Crystal record: SrCu2SnSe4 (Ama2)

This crystal was modelled from BaCu2SnSe4 (Ama2) by replacing Ba by Sr.

How was it computed?
We optimised the atoms and lattice with plane-wave PBE in GPAW, keeping the symmetry. We then ran the hybrid HSE06 (VASP) on the result. For comparison we relaxed it with the machine-learned potential PET-OMAD-S.

Computing times, on virtual CPUs of a shared server
Method | k-points | One run
PBE (GPAW) | 2×4×4 | 4.4 min on 8 CPUs
HSE06 (VASP) | 1×2×2 | not given
PET-OMAD-S | n/a | under 1 s on 1 CPU
One run is the wall time to compute the 16-atom cell from scratch, at fixed geometry with those k-points, plus any analysis of its bands, orbitals and charges, which differs between methods.

Where are the atoms?
data_SrCu2SnSe4
_symmetry_space_group_name_H-M 'Ama2'
_symmetry_Int_Tables_number 40
_cell_length_a 11.12
_cell_length_b 10.931
_cell_length_c 6.792
_cell_angle_alpha 90
_cell_angle_beta 90
_cell_angle_gamma 90
loop_
_atom_site_label
_atom_site_fract_x
_atom_site_fract_y
_atom_site_fract_z
Cu1 0.6314 0.2249 0.2303
Se1 0.75 0.0608 0.3972
Se2 0.25 0.0961 0.8522
Se3 0.068 0.2611 0.3865
Sn1 0.25 0.1513 0.2235
Sr1 0 0 0.6233

Sn has 4 Se at 2.59 to 2.60 Å.

What is known of its stability?
At 0 K, PET-OMAD-S finds no imaginary vibration in a supercell of 64 atoms.

What does the calculation predict?
Property | Method and value
Band gap (eV) | PBE gives 0.31, HSE06 gives 1.37
Formation energy (eV/atom) | PBE gives −0.713, PET-OMAD-S gives −0.706
Volume per atom (Å³) | PBE gives 25.80, PET-OMAD-S gives 24.10
Bulk modulus (GPa) | PET-OMAD-S gives 40
Harmonic-mean electron mass (m_e) | PBE gives 0.105
Harmonic-mean hole mass (m_e) | PBE gives 1.07

In PBE the valence edge is mainly Cu d and Se p.